Relaxed structures: SrSiO3

Biaxial strain was applied to SrSiO3 in the (001) plane. Positive strain is tensile. The atoms and the rest of the lattice relaxed, so that the only stress is the imposed one.

SrSiO3 (C2/c), +1.2% biaxial strain in the (001) plane, relaxed in r2SCAN:
{"group": "C2/c", "cell": {"a": 12.494, "b": 7.238, "c": 10.813, "beta": 111.97}, "sites": [["O", "4e", 0, 0.3708, 0.75], ["O", "8f", 0.0476, 0.0677, 0.3901], ["O", "8f", 0.1053, 0.312, 0.2478], ["O", "8f", 0.126, 0.4084, 0.6038], ["O", "8f", 0.2214, 0.4068, 0.8851], ["Si", "4e", 0, 0.171, 0.25], ["Si", "8f", 0.1227, 0.4587, 0.7458], ["Sr", "4d", 0.25, 0.25, 0.5], ["Sr", "8f", 0.0877, 0.2382, 0.999]]}

SrSiO3 (C2/c), +1.2% biaxial strain in the (001) plane, relaxed in PBEsol:
{"group": "C2/c", "cell": {"a": 12.456, "b": 7.214, "c": 10.774, "beta": 112.03}, "sites": [["O", "4e", 0, 0.3683, 0.25], ["O", "8f", 0.0481, 0.0666, 0.8918], ["O", "8f", 0.1066, 0.3107, 0.7479], ["O", "8f", 0.1261, 0.4078, 0.1024], ["O", "8f", 0.2224, 0.4063, 0.3871], ["Si", "4e", 0, 0.1695, 0.75], ["Si", "8f", 0.1235, 0.458, 0.246], ["Sr", "4c", 0.25, 0.25, 0], ["Sr", "8f", 0.0875, 0.2389, 0.4991]]}

SrSiO3 (C2/c), +2.4% biaxial strain in the (001) plane, relaxed in r2SCAN:
{"group": "C2/c", "cell": {"a": 12.642, "b": 7.324, "c": 10.735, "beta": 112.34}, "sites": [["O", "4e", 0, 0.373, 0.75], ["O", "8f", 0.048, 0.07, 0.3909], ["O", "8f", 0.104, 0.3134, 0.2473], ["O", "8f", 0.125, 0.4088, 0.6028], ["O", "8f", 0.2203, 0.4078, 0.8858], ["Si", "4e", 0, 0.1735, 0.25], ["Si", "8f", 0.1215, 0.4595, 0.7454], ["Sr", "4d", 0.25, 0.25, 0.5], ["Sr", "8f", 0.0886, 0.2359, 0.9989]]}

SrSiO3 (C2/c), +2.4% biaxial strain in the (001) plane, relaxed in PBEsol:
{"group": "C2/c", "cell": {"a": 12.604, "b": 7.299, "c": 10.695, "beta": 112.4}, "sites": [["O", "4e", 0, 0.3705, 0.75], ["O", "8f", 0.0485, 0.0688, 0.3926], ["O", "8f", 0.1052, 0.3122, 0.2475], ["O", "8f", 0.1252, 0.4081, 0.6014], ["O", "8f", 0.2214, 0.4073, 0.8878], ["Si", "4e", 0, 0.172, 0.25], ["Si", "8f", 0.1223, 0.4587, 0.7456], ["Sr", "4d", 0.25, 0.25, 0.5], ["Sr", "8f", 0.0884, 0.2365, 0.999]]}

SrSiO3 (C2/c), +3.6% biaxial strain in the (001) plane, relaxed in r2SCAN:
{"group": "C2/c", "cell": {"a": 12.79, "b": 7.41, "c": 10.659, "beta": 112.73}, "sites": [["O", "4e", 0, 0.3749, 0.75], ["O", "8f", 0.0484, 0.0722, 0.3918], ["O", "8f", 0.1026, 0.3148, 0.2469], ["O", "8f", 0.1241, 0.4091, 0.6018], ["O", "8f", 0.2193, 0.4089, 0.8866], ["Si", "4e", 0, 0.176, 0.25], ["Si", "8f", 0.1204, 0.4602, 0.745], ["Sr", "4d", 0.25, 0.25, 0.5], ["Sr", "8f", 0.0896, 0.2334, 0.9988]]}

SrSiO3 (C2/c), +3.6% biaxial strain in the (001) plane, relaxed in PBEsol:
{"group": "C2/c", "cell": {"a": 12.751, "b": 7.385, "c": 10.618, "beta": 112.78}, "sites": [["O", "4e", 0, 0.3725, 0.75], ["O", "8f", 0.049, 0.071, 0.3935], ["O", "8f", 0.1039, 0.3136, 0.247], ["O", "8f", 0.1244, 0.4083, 0.6005], ["O", "8f", 0.2204, 0.4083, 0.8886], ["Si", "4e", 0, 0.1746, 0.25], ["Si", "8f", 0.1211, 0.4594, 0.7452], ["Sr", "4d", 0.25, 0.25, 0.5], ["Sr", "8f", 0.0895, 0.2339, 0.9989]]}

SrSiO3 (C2/c), +3.6% biaxial strain in the (001) plane, other dimensions held, relaxed in r2SCAN:
{"group": "C2/c", "cell": {"a": 12.79, "b": 7.41, "c": 10.947, "beta": 112.31}, "sites": [["O", "4e", 0, 0.3745, 0.75], ["O", "8f", 0.0471, 0.0726, 0.3887], ["O", "8f", 0.103, 0.3146, 0.2475], ["O", "8f", 0.1258, 0.4087, 0.6069], ["O", "8f", 0.2183, 0.4095, 0.8853], ["Si", "4e", 0, 0.1758, 0.25], ["Si", "8f", 0.1208, 0.4601, 0.7463], ["Sr", "4d", 0.25, 0.25, 0.5], ["Sr", "8f", 0.089, 0.2344, 0.9992]]}

SrSiO3 (C2/c), +3.6% biaxial strain in the (001) plane, other dimensions held, relaxed in PBEsol:
{"group": "C2/c", "cell": {"a": 12.751, "b": 7.385, "c": 10.908, "beta": 112.37}, "sites": [["O", "4e", 0, 0.3721, 0.75], ["O", "8f", 0.0477, 0.0713, 0.3903], ["O", "8f", 0.1042, 0.3134, 0.2475], ["O", "8f", 0.1261, 0.4079, 0.6056], ["O", "8f", 0.2194, 0.4089, 0.8872], ["Si", "4e", 0, 0.1744, 0.25], ["Si", "8f", 0.1216, 0.4594, 0.7464], ["Sr", "4d", 0.25, 0.25, 0.5], ["Sr", "8f", 0.089, 0.2347, 0.9992]]}
